Relaxed structures: SO3

Hydrostatic pressure was applied to SO3. The atoms and the lattice relaxed at each pressure.

SO3 (P-421c), at 1 GPa, relaxed in r2SCAN+D3(BJ) (VASP):
{"group": "P-42_1c", "cell": {"a": 9.08, "c": 4.796}, "sites": [["O", "8e", 0.0529, 0.6733, 0.1184], ["O", "8e", 0.0916, 0.2461, 0.7017], ["O", "8e", 0.1026, 0.1147, 0.1557], ["S", "8e", 0.011, 0.2204, 0.9459]]}

SO3 (P-421c), at 1 GPa, relaxed in rev-vdW-DF2 (VASP):
{"group": "P-42_1c", "cell": {"a": 9.181, "c": 4.837}, "sites": [["O", "8e", 0.0522, 0.6731, 0.1163], ["O", "8e", 0.0927, 0.2446, 0.7004], ["O", "8e", 0.1021, 0.1147, 0.1587], ["S", "8e", 0.0118, 0.22, 0.9451]]}

SO3 (P-421c), at 3 GPa, relaxed in r2SCAN+D3(BJ) (VASP):
{"group": "P-42_1c", "cell": {"a": 8.935, "c": 4.661}, "sites": [["O", "8e", 0.0535, 0.6697, 0.1228], ["O", "8e", 0.095, 0.2487, 0.6959], ["O", "8e", 0.1038, 0.1149, 0.1614], ["S", "8e", 0.0118, 0.2228, 0.9455]]}

SO3 (P-421c), at 3 GPa, relaxed in rev-vdW-DF2 (VASP):
{"group": "P-42_1c", "cell": {"a": 9.014, "c": 4.695}, "sites": [["O", "8e", 0.0532, 0.6689, 0.1207], ["O", "8e", 0.0964, 0.2475, 0.6945], ["O", "8e", 0.1033, 0.115, 0.1648], ["S", "8e", 0.0126, 0.2228, 0.9446]]}

SO3 (P-421c), at 4 GPa, relaxed in r2SCAN+D3(BJ) (VASP):
{"group": "P-42_1c", "cell": {"a": 8.88, "c": 4.61}, "sites": [["O", "8e", 0.0537, 0.6683, 0.1247], ["O", "8e", 0.0965, 0.2497, 0.6939], ["O", "8e", 0.1042, 0.1149, 0.1637], ["S", "8e", 0.0123, 0.2237, 0.9455]]}

SO3 (P-421c), at 4 GPa, relaxed in rev-vdW-DF2 (VASP):
{"group": "P-42_1c", "cell": {"a": 8.954, "c": 4.639}, "sites": [["O", "8e", 0.0536, 0.6677, 0.1236], ["O", "8e", 0.0978, 0.2488, 0.6928], ["O", "8e", 0.1038, 0.1148, 0.1673], ["S", "8e", 0.0129, 0.2238, 0.9449]]}
